Crystal record: MgMnBi (F-43m)

MgMnBi was derived from MgNiBi (F-43m) by replacing Ni by Mn.

How was it computed?
Structure relaxed by PBEsol in the program GPAW. Relaxed separately: the machine-learned potential PET-OMat-S.

Computing times, on virtual CPUs of a shared server
Method | k-points | One run
PBEsol (GPAW) | 11×11×11 | 2.5 min on 2 CPUs
r2SCAN (VASP) | 11×11×11 | not given
PET-OMat-S | n/a | under 1 s on 1 CPU
One run is the wall time to compute the 3-atom cell from scratch, at fixed geometry with those k-points, plus any analysis of its bands, orbitals and charges, which differs between methods.

The formation energy's elemental references include antiferromagnetic fcc Mn. The plasma energy is the unscreened one, from the bands' slopes on the Fermi surface, which was sampled on a fine grid of its own, and not on the k-mesh. It is not the plasmon's energy, which is shifted by transitions between bands. Among metals that have been measured, Drude fits to optical data mostly come within 10% of such values for simple and noble metals. They are up to about 40% lower for transition metals and their compounds, and lower still for strongly correlated ones. Spin-orbit coupling can matter with Bi: in tests on metals with 5d elements, it lowered the plasma energy by 5% typically and 17% at most. Bulk MgMnBi was computed with parallel spins. At its relaxed geometry under PBEsol, the lower of two antiparallel starts ends within 15 meV per magnetic atom, so the true order is left open.

Where are the atoms?
data_MgMnBi
_symmetry_space_group_name_H-M 'F-43m'
_symmetry_Int_Tables_number 216
_cell_length_a 6.486
_cell_length_b 6.486
_cell_length_c 6.486
_cell_angle_alpha 90
_cell_angle_beta 90
_cell_angle_gamma 90
loop_
_atom_site_label
_atom_site_fract_x
_atom_site_fract_y
_atom_site_fract_z
Mg1 0.25 0.25 0.25
Mn1 0 0 0
Bi1 0.25 0.25 0.75

What is known of its stability?
At 0 K, PET-OMat-S finds no imaginary vibration in a supercell of 24 atoms. In PBEsol it is unstable against its elements.

What does the calculation predict?
Method | Formation energy (eV/atom) | Spin moment per atom (μB) | Volume per atom (Å³) | Drude plasma energy (mean over directions), in eV
PBEsol | 0.220 | 1.23 | 22.74 | 3.50
PET-OMat-S | 0.164 | n/a | 23.95 | n/a

It has no band gap in PBEsol, and the states at the Fermi level are mainly Mn d.